Relaxed structures: CdInAlS4

Sheets with different numbers of (0001) layers were taken from layered CdInAlS4, stacked as in the bulk. Indices refer to the conventional cell of the ordered crystal (R3m). Each sheet stands free in vacuum, and its atoms and in-plane lattice relaxed.

CdInAlS4 (R3m), relaxed in PBE+D3(BJ) (VASP):
{"group": "R3m", "cell": {"a": 3.844, "c": 37.328}, "sites": [["Al", "3a", 0, 0, 0.4016], ["Cd", "3a", 0, 0, 0.1649], ["In", "3a", 0, 0, 0.9337], ["S", "3a", 0, 0, 0.0449], ["S", "3a", 0, 0, 0.2985], ["S", "3a", 0, 0, 0.4597], ["S", "3a", 0, 0, 0.87]]}

A sheet of CdInAlS4 (R3m), 1 layer, relaxed in PBE+D3(BJ) (VASP):
7
Lattice="3.8373 0 0 -1.9186 3.3232 0 0 0 22.4678" pbc="T T F"
S 0 2.215 6.481
In 0 0 7.668
S 0 0 10.049
Cd 0 2.215 11.483
S 1.919 1.108 12.934
Al 1.919 1.108 15.098
S 0 2.215 15.996

A sheet of CdInAlS4 (R3m), 2 layers, relaxed in PBE+D3(BJ) (VASP):
14
Lattice="3.8402 0 0 -1.9201 3.3257 0 0 0 34.9111" pbc="T T F"
S 0 2.217 6.471
In 0 0 7.657
S 0 0 10.038
Cd 0 2.217 11.47
S 1.92 1.109 12.918
Al 1.92 1.109 15.082
S 0 2.217 15.963
S 1.92 1.109 18.952
In 0 2.217 20.128
S 0 2.217 22.509
Cd 1.92 1.109 23.941
S 0 0 25.389
Al 0 0 27.554
S 1.92 1.109 28.45
